Relaxed structures: HfN

In HfN, one N atom in 16 was replaced by C or S. All runs used one cell of 32 atoms, in which the atoms and the lattice relaxed.

C substituting for N in HfN (Fm-3m), 1 in 16, relaxed in PBEsol (Quantum ESPRESSO):
{"group": "Im-3m", "cell": {"a": 9.009}, "sites": [["C", "2a", 0, 0, 0], ["Hf", "8c", 0.25, 0.25, 0.25], ["Hf", "12d", 0, 0.25, 0.5], ["Hf", "12e", 0, 0, 0.2483], ["N", "6b", 0, 0, 0.5], ["N", "24h", 0, 0.2506, 0.2506]]}

S substituting for N in HfN (Fm-3m), 1 in 16, relaxed in PBEsol (Quantum ESPRESSO):
{"group": "Im-3m", "cell": {"a": 9.083}, "sites": [["Hf", "8c", 0.25, 0.25, 0.25], ["Hf", "12d", 0, 0.25, 0.5], ["Hf", "12e", 0, 0, 0.2676], ["N", "6b", 0, 0, 0.5], ["N", "24h", 0, 0.2502, 0.2502], ["S", "2a", 0, 0, 0]]}
